Relaxed structures: V3B4

Biaxial strain was applied to V3B4 in the (001) plane. Positive strain is tensile. The atoms and the rest of the lattice relaxed, so that the only stress is the imposed one.

V3B4 (Immm), relaxed in optB88-vdW (VASP):
{"group": "Immm", "cell": {"a": 2.975, "b": 3.048, "c": 13.196}, "sites": [["B", "4i", 0, 0, 0.3636], ["B", "4j", 0, 0.5, 0.0656], ["V", "2b", 0, 0.5, 0.5], ["V", "4i", 0, 0, 0.1878]]}

V3B4 (Immm), relaxed in LDA (CP2K):
{"group": "Immm", "cell": {"a": 2.934, "b": 2.981, "c": 13.017}, "sites": [["B", "4i", 0, 0, 0.3634], ["B", "4j", 0, 0.5, 0.0656], ["V", "2b", 0, 0.5, 0.5], ["V", "4i", 0, 0, 0.1877]]}

V3B4 (Immm), -1.6% biaxial strain in the (001) plane, relaxed in PBEsol (GPAW):
{"group": "Immm", "cell": {"a": 2.918, "b": 2.967, "c": 13.227}, "sites": [["B", "4i", 0, 0, 0.3634], ["B", "4j", 0, 0.5, 0.0654], ["V", "2b", 0, 0.5, 0.5], ["V", "4i", 0, 0, 0.1881]]}

V3B4 (Immm), -1.6% biaxial strain in the (001) plane, relaxed in optB88-vdW (VASP):
{"group": "Immm", "cell": {"a": 2.927, "b": 2.999, "c": 13.28}, "sites": [["B", "4i", 0, 0, 0.3638], ["B", "4j", 0, 0.5, 0.0653], ["V", "2b", 0, 0.5, 0.5], ["V", "4i", 0, 0, 0.1882]]}

V3B4 (Immm), -1.6% biaxial strain in the (001) plane, relaxed in LDA (CP2K):
{"group": "Immm", "cell": {"a": 2.887, "b": 2.933, "c": 13.097}, "sites": [["B", "4i", 0, 0, 0.3635], ["B", "4j", 0, 0.5, 0.0654], ["V", "2b", 0, 0.5, 0.5], ["V", "4i", 0, 0, 0.1881]]}

V3B4 (Immm), -0.8% biaxial strain in the (001) plane, relaxed in PBEsol (GPAW):
{"group": "Immm", "cell": {"a": 2.942, "b": 2.991, "c": 13.185}, "sites": [["B", "4i", 0, 0, 0.3633], ["B", "4j", 0, 0.5, 0.0655], ["V", "2b", 0, 0.5, 0.5], ["V", "4i", 0, 0, 0.1879]]}

V3B4 (Immm), -0.8% biaxial strain in the (001) plane, relaxed in optB88-vdW (VASP):
{"group": "Immm", "cell": {"a": 2.951, "b": 3.024, "c": 13.237}, "sites": [["B", "4i", 0, 0, 0.3637], ["B", "4j", 0, 0.5, 0.0655], ["V", "2b", 0, 0.5, 0.5], ["V", "4i", 0, 0, 0.188]]}

V3B4 (Immm), -0.8% biaxial strain in the (001) plane, relaxed in LDA (CP2K):
{"group": "Immm", "cell": {"a": 2.911, "b": 2.957, "c": 13.056}, "sites": [["B", "4i", 0, 0, 0.3635], ["B", "4j", 0, 0.5, 0.0655], ["V", "2b", 0, 0.5, 0.5], ["V", "4i", 0, 0, 0.1879]]}

V3B4 (Immm), +0.8% biaxial strain in the (001) plane, relaxed in PBEsol (GPAW):
{"group": "Immm", "cell": {"a": 2.989, "b": 3.039, "c": 13.107}, "sites": [["B", "4i", 0, 0, 0.3632], ["B", "4j", 0, 0.5, 0.0658], ["V", "2b", 0, 0.5, 0.5], ["V", "4i", 0, 0, 0.1875]]}

V3B4 (Immm), +0.8% biaxial strain in the (001) plane, relaxed in optB88-vdW (VASP):
{"group": "Immm", "cell": {"a": 2.998, "b": 3.073, "c": 13.157}, "sites": [["B", "4i", 0, 0, 0.3636], ["B", "4j", 0, 0.5, 0.0657], ["V", "2b", 0, 0.5, 0.5], ["V", "4i", 0, 0, 0.1875]]}

V3B4 (Immm), +0.8% biaxial strain in the (001) plane, relaxed in LDA (CP2K):
{"group": "Immm", "cell": {"a": 2.958, "b": 3.005, "c": 12.98}, "sites": [["B", "4i", 0, 0, 0.3634], ["B", "4j", 0, 0.5, 0.0657], ["V", "2b", 0, 0.5, 0.5], ["V", "4i", 0, 0, 0.1874]]}

V3B4 (Immm), +1.6% biaxial strain in the (001) plane, relaxed in PBEsol (GPAW):
{"group": "Immm", "cell": {"a": 3.013, "b": 3.063, "c": 13.07}, "sites": [["B", "4i", 0, 0, 0.3632], ["B", "4j", 0, 0.5, 0.0659], ["V", "2b", 0, 0.5, 0.5], ["V", "4i", 0, 0, 0.1872]]}

V3B4 (Immm), +1.6% biaxial strain in the (001) plane, relaxed in optB88-vdW (VASP):
{"group": "Immm", "cell": {"a": 3.022, "b": 3.097, "c": 13.119}, "sites": [["B", "4i", 0, 0, 0.3635], ["B", "4j", 0, 0.5, 0.0658], ["V", "2b", 0, 0.5, 0.5], ["V", "4i", 0, 0, 0.1873]]}

V3B4 (Immm), +1.6% biaxial strain in the (001) plane, relaxed in r2SCAN (VASP):
{"group": "Immm", "cell": {"a": 3.018, "b": 3.075, "c": 13.088}, "sites": [["B", "4i", 0, 0, 0.3632], ["B", "4j", 0, 0.5, 0.0658], ["V", "2b", 0, 0.5, 0.5], ["V", "4i", 0, 0, 0.1871]]}

V3B4 (Immm), +1.6% biaxial strain in the (001) plane, relaxed in LDA (CP2K):
{"group": "Immm", "cell": {"a": 2.981, "b": 3.028, "c": 12.943}, "sites": [["B", "4i", 0, 0, 0.3633], ["B", "4j", 0, 0.5, 0.0659], ["V", "2b", 0, 0.5, 0.5], ["V", "4i", 0, 0, 0.1872]]}

V3B4 (Immm), +1.6% biaxial strain in the (001) plane, other dimensions held, relaxed in PBEsol (GPAW):
{"group": "Immm", "cell": {"a": 3.013, "b": 3.063, "c": 13.145}, "sites": [["B", "4i", 0, 0, 0.3633], ["B", "4j", 0, 0.5, 0.0658], ["V", "2b", 0, 0.5, 0.5], ["V", "4i", 0, 0, 0.1873]]}

V3B4 (Immm), +1.6% biaxial strain in the (001) plane, other dimensions held, relaxed in optB88-vdW (VASP):
{"group": "Immm", "cell": {"a": 3.022, "b": 3.097, "c": 13.196}, "sites": [["B", "4i", 0, 0, 0.3636], ["B", "4j", 0, 0.5, 0.0657], ["V", "2b", 0, 0.5, 0.5], ["V", "4i", 0, 0, 0.1873]]}

V3B4 (Immm), +1.6% biaxial strain in the (001) plane, other dimensions held, relaxed in LDA (CP2K):
{"group": "Immm", "cell": {"a": 2.981, "b": 3.028, "c": 13.017}, "sites": [["B", "4i", 0, 0, 0.3634], ["B", "4j", 0, 0.5, 0.0658], ["V", "2b", 0, 0.5, 0.5], ["V", "4i", 0, 0, 0.1872]]}
